Computed properties of MgZn2WAs4 (I-42m)

MgZn2WAs4 was derived from MgZn2WN4 (I-42m) by replacing N by As.

How was it computed?
r2SCAN: meta-GGA DFT (our DFT code), gave the structure
PBEsol: plane-wave DFT (our DFT code), relaxed for itself
PET-OMat-S: machine-learned potential, relaxed for itself
SOGGA11: plane-wave DFT (VASP), relaxed for itself

Computing times, on virtual CPUs of a shared AMD EPYC server
Method | k-points | One run
r2SCAN (our DFT code) | 9×9×9 | 2.4 min on 1 CPU
r2SCAN (GPAW) | 9×9×9 | not given
PBEsol (our DFT code) | 9×9×9 | 1.7 min on 1 CPU
SOGGA11 (VASP) | 9×9×9 | not given
SCAN (VASP) | 9×9×9 | not given
HSE06 (VASP) | 8×8×8 | not given
PET-OMat-S | n/a | under 1 s on 1 CPU
One run is the wall time to compute the 8-atom cell from scratch, at fixed geometry with those k-points, plus any analysis of its bands, orbitals and charges, which differs between methods. HSE06 (VASP) takes its exact exchange from every second k-point along each axis.

SOGGA11 is a GGA of the Minnesota family, which keeps the gradient expansion to second order and was otherwise fitted to molecules. The density of states is a broadened average over interpolated bands, and can be 20% or more from the value at the Fermi level itself.

Where are the atoms?
The crystal is tetragonal (I-42m). Its primitive cell in fractional coordinates:
a, b, c = 6.951, 6.951, 6.951 Å; α, β, γ = 130.41°, 130.41°, 72.76°
As 0.1408 0.604 0
As 0.396 0.396 0.5368
As 0.604 0.1408 0
As 0.8592 0.8592 0.4632
Mg 0 0 0
Zn 0.25 0.75 0.5
Zn 0.75 0.25 0.5
W 0.5 0.5 0

What does the calculation predict?
Formation energy (eV/atom): r2SCAN gives −0.096, PBEsol gives 0.074, PET-OMat-S gives 0.006, SOGGA11 gives −0.014
Volume per atom (Å³): r2SCAN gives 23.78, PBEsol gives 23.45, PET-OMat-S gives 24.65, SOGGA11 gives 24.02
Bulk modulus (GPa): PBEsol gives 63, PET-OMat-S gives 55
Density of states at E_F (states/eV per atom): r2SCAN gives 0.07, PBEsol gives 0.11, SOGGA11 gives 0.08
Shear modulus (GPa): PBEsol gives 15, PET-OMat-S gives 17
Debye temperature from elasticity (K): PBEsol gives 193, PET-OMat-S gives 203
Highest phonon at Γ (cm⁻¹): PBEsol gives 272, PET-OMat-S gives 260

It has no band gap in r2SCAN. It has none in HSE06 either.

What is known of its stability?
At 0 K, PBEsol finds no imaginary vibration at the zone centre.